Relaxed structures: Si7C4Ge3

One point defect at a time was put into Si7C4Ge3: C vacancy (site 2 of 2); Si vacancy (next to 3 C); Si vacancy (next to 1 C). The perfect cell has 42 atoms. Its lattice was held, and the atoms relaxed.

Si7C4Ge3 (R3), relaxed in PBEsol:
{"group": "R3", "cell": {"a": 9.027, "c": 8.416}, "sites": [["C", "3a", 0, 0, 0.2504], ["C", "9b", 0.0446, 0.8127, 0.9646], ["Ge", "9b", 0.1462, 0.4257, 0.287], ["Si", "3a", 0, 0, 0.4751], ["Si", "9b", 0.0132, 0.7954, 0.1943], ["Si", "9b", 0.1667, 0.4593, 0.5623]]}

A neutral C vacancy (site 2 of 2) in Si7C4Ge3 (R3), 42-atom cell, relaxed in r2SCAN:
{"group": "P3", "cell": {"a": 9.053, "c": 8.429}, "sites": [["C", "1b", "1/3", "2/3", 0.4065], ["C", "1c", "2/3", "1/3", 0.0774], ["C", "3d", 0.1455, 0.6993, 0.6979], ["C", "3d", 0.2294, 0.1865, 0.0303], ["C", "3d", 0.482, 0.3822, 0.3656], ["Ge", "3d", 0.046, 0.2126, 0.3902], ["Ge", "3d", 0.0925, 0.4765, 0.0451], ["Ge", "3d", 0.4288, 0.146, 0.7103], ["Si", "1a", 0, 0, 0.6432], ["Si", "1b", "1/3", "2/3", 0.1836], ["Si", "1c", "2/3", "1/3", 0.8537], ["Si", "3d", 0.0394, 0.2051, 0.1044], ["Si", "3d", 0.1288, 0.4937, 0.7686], ["Si", "3d", 0.1299, 0.6833, 0.468], ["Si", "3d", 0.2345, 0.2237, 0.7933], ["Si", "3d", 0.4552, 0.1679, 0.4359], ["Si", "3d", 0.464, 0.3496, 0.1356]]}

A neutral C vacancy (site 2 of 2) in Si7C4Ge3 (R3), 42-atom cell, relaxed in PBEsol:
{"group": "P3", "cell": {"a": 9.027, "c": 8.416}, "sites": [["C", "1b", "1/3", "2/3", 0.4084], ["C", "1c", "2/3", "1/3", 0.0798], ["C", "3d", 0.1444, 0.6984, 0.6971], ["C", "3d", 0.23, 0.187, 0.0304], ["C", "3d", 0.4814, 0.3828, 0.3649], ["Ge", "3d", 0.0459, 0.2101, 0.3915], ["Ge", "3d", 0.0918, 0.4772, 0.0445], ["Ge", "3d", 0.428, 0.1463, 0.7098], ["Si", "1a", 0, 0, 0.6434], ["Si", "1b", "1/3", "2/3", 0.1855], ["Si", "1c", "2/3", "1/3", 0.856], ["Si", "3d", 0.0391, 0.205, 0.1043], ["Si", "3d", 0.1289, 0.6817, 0.4677], ["Si", "3d", 0.1298, 0.4935, 0.7676], ["Si", "3d", 0.2332, 0.2247, 0.7945], ["Si", "3d", 0.4558, 0.1683, 0.4346], ["Si", "3d", 0.4622, 0.3469, 0.1354]]}

A neutral Si vacancy (next to 3 C) in Si7C4Ge3 (R3), 42-atom cell, relaxed in PBEsol:
41
Lattice="0 0 8.4156 9.0271 0 0 4.5135 7.8177 0" pbc="T T T"
Si 9.048 5.163 1.303
Si 11.676 7.787 1.468
Si 9.913 1.727 1.688
Si 5.556 6.261 1.69
Si 3.974 0.984 1.905
Si 6.279 2.947 1.946
Si 3.459 3.927 1.961
C 8.995 0.042 2.15
C 5.804 1.145 2.349
Ge 11.024 5.684 2.381
Ge 7.713 6.684 2.444
C 2.688 2.27 2.539
C 5.221 4.433 2.534
Ge 8.457 3.26 2.665
Si 8.664 0.242 4.048
Ge 5.942 0.879 4.364
Si 2.741 2.425 4.485
Si 5.465 4.329 4.462
Si 10.739 5.437 4.727
Si 7.91 6.435 4.751
C 4.697 2.621 4.96
Si 8.509 3.278 5.078
Ge 1.785 0.395 5.204
Ge 3.947 5.991 5.187
C 9.695 6.914 5.335
C 10.381 3.668 5.377
C 7.204 4.761 5.387
Si 4.608 2.639 6.838
Si 9.949 6.917 7.244
Si 8.043 1.544 7.32
Si 10.185 3.647 7.318
Si 7.166 5.164 7.312
Si 1.714 0.382 7.547
Si 4.018 6.263 7.495
C 9.086 5.21 7.803
C 11.746 7.604 7.927
Ge 3.955 0.738 7.988
Ge 6.515 3.089 8.069
Ge 3.292 4.135 8.059
C 9.745 1.895 8.162
C 5.801 6.43 8.163

A neutral Si vacancy (next to 1 C) in Si7C4Ge3 (R3), 42-atom cell, relaxed in r2SCAN:
{"group": "P3", "cell": {"a": 9.053, "c": 8.429}, "sites": [["C", "1a", 0, 0, 0.759], ["C", "1b", "1/3", "2/3", 0.4106], ["C", "1c", "2/3", "1/3", 0.0804], ["C", "3d", 0.1472, 0.7126, 0.7027], ["C", "3d", 0.2347, 0.1892, 0.0333], ["C", "3d", 0.4854, 0.3879, 0.3707], ["Ge", "3d", 0.0419, 0.199, 0.3778], ["Ge", "3d", 0.0929, 0.4781, 0.0477], ["Ge", "3d", 0.4238, 0.1459, 0.7156], ["Si", "1b", "1/3", "2/3", 0.1871], ["Si", "1c", "2/3", "1/3", 0.8546], ["Si", "3d", 0.0403, 0.2048, 0.1009], ["Si", "3d", 0.1245, 0.4995, 0.7707], ["Si", "3d", 0.1277, 0.6871, 0.4752], ["Si", "3d", 0.2092, 0.1945, 0.8023], ["Si", "3d", 0.4517, 0.1711, 0.4427], ["Si", "3d", 0.4648, 0.3501, 0.1384]]}

A neutral Si vacancy (next to 1 C) in Si7C4Ge3 (R3), 42-atom cell, relaxed in PBEsol:
{"group": "P3", "cell": {"a": 9.027, "c": 8.416}, "sites": [["C", "1a", 0, 0, 0.7578], ["C", "1b", "1/3", "2/3", 0.413], ["C", "1c", "2/3", "1/3", 0.0834], ["C", "3d", 0.1465, 0.7126, 0.7025], ["C", "3d", 0.2356, 0.1902, 0.0321], ["C", "3d", 0.4845, 0.3881, 0.3702], ["Ge", "3d", 0.0416, 0.1966, 0.3789], ["Ge", "3d", 0.0923, 0.4783, 0.0477], ["Ge", "3d", 0.4237, 0.1466, 0.7156], ["Si", "1b", "1/3", "2/3", 0.1894], ["Si", "1c", "2/3", "1/3", 0.8579], ["Si", "3d", 0.0397, 0.2036, 0.1002], ["Si", "3d", 0.125, 0.4997, 0.7701], ["Si", "3d", 0.1272, 0.686, 0.475], ["Si", "3d", 0.2089, 0.197, 0.8016], ["Si", "3d", 0.4526, 0.1713, 0.4418], ["Si", "3d", 0.4631, 0.3477, 0.1388]]}
